Relaxed structures: MoCrC2

Biaxial strain was applied to MoCrC2 in the (0001) plane. Positive strain is tensile. Indices refer to the conventional cell of the ordered crystal (P63/mmc). The atoms and the rest of the lattice relaxed, so that the only stress is the imposed one.

MoCrC2 (P63/mmc), -1% biaxial strain in the (0001) plane, relaxed in PBEsol (Quantum ESPRESSO):
{"group": "P6_3/mmc", "cell": {"a": 2.766, "c": 10.919}, "sites": [["C", "4f", "1/3", "2/3", 0.1356], ["Cr", "2b", 0, 0, 0.25], ["Mo", "2a", 0, 0, 0]]}

MoCrC2 (P63/mmc), -2% biaxial strain in the (0001) plane, relaxed in PBEsol (Quantum ESPRESSO):
{"group": "P6_3/mmc", "cell": {"a": 2.738, "c": 10.978}, "sites": [["C", "4f", "1/3", "2/3", 0.1357], ["Cr", "2b", 0, 0, 0.25], ["Mo", "2a", 0, 0, 0]]}

MoCrC2 (P63/mmc), -3% biaxial strain in the (0001) plane, relaxed in PBEsol (Quantum ESPRESSO):
{"group": "P6_3/mmc", "cell": {"a": 2.71, "c": 11.035}, "sites": [["C", "4f", "1/3", "2/3", 0.1358], ["Cr", "2b", 0, 0, 0.25], ["Mo", "2a", 0, 0, 0]]}

MoCrC2 (P63/mmc), -3% biaxial strain in the (0001) plane, other dimensions held, relaxed in PBEsol (Quantum ESPRESSO):
{"group": "P6_3/mmc", "cell": {"a": 2.71, "c": 10.863}, "sites": [["C", "4f", "1/3", "2/3", 0.136], ["Cr", "2b", 0, 0, 0.25], ["Mo", "2a", 0, 0, 0]]}
